Computed properties of HfTiC2 (Cmmm)

This crystal was derived from HfTiSi2 (Pmm2; itself made from TiSi by substitution) by replacing Si by C.

The geometry is from PBE (Quantum ESPRESSO, 45 Ry cutoff) under symmetry constraints. Values from optB86b-vdW (VASP) follow a separate relaxation.

Computing times, on virtual CPUs of a shared server
Method | k-points | One run
PBE (Quantum ESPRESSO) | 14×14×6 | 92 s on 2 CPUs
optB86b-vdW (VASP) | 14×14×6 | not given
One run is the wall time to compute the 4-atom cell from scratch, at fixed geometry with those k-points, plus any analysis of its bands, orbitals and charges, which differs between methods.

The cell's proportions changed by 41% as it relaxed. A machine-learned potential finds that this structure, once disturbed, distorts and gains at least 870 meV per atom. The density of states is a broadened average over interpolated bands, and can be 20% or more from the value at the Fermi level itself. In a related crystal, the mean Fermi velocity still moved on a denser k-mesh. The formation energy's elemental references include diamond-cubic C. The Fermi velocity is from interpolated bands, which at times puts it 10 to 20% too low.

Method | Formation energy (eV/atom) | Volume per atom (Å³) | Density of states at E_F (states/eV per atom) | Mean Fermi velocity (10⁵ m/s)
PBE | −0.059 | 12.16 | 0.26 | 6.0
optB86b-vdW | −0.124 | 11.84 | 0.25 | 5.8

It has no band gap in PBE, and the states at the Fermi level are mainly Ti d and Hf d. The machine-learned potential MACE-MPA-0 has no result, as it relaxes the crystal to another structure.

At 0 K, local-orbital LDA in the program SIESTA finds it unstable, with imaginary vibration at the zone centre (down to 155i cm⁻¹).

The crystal is orthorhombic (Cmmm). Its primitive cell in POSCAR format:
HfTiC2
1.0
1.621 0 -2.4997
1.621 0 2.4997
0 -6.0021 0
C Ti Hf
2 1 1
Direct
0.4492 0.5508 0.2618
0.4492 0.5508 0.7382
0.9492 0.0508 0.5
0.9492 0.0508 0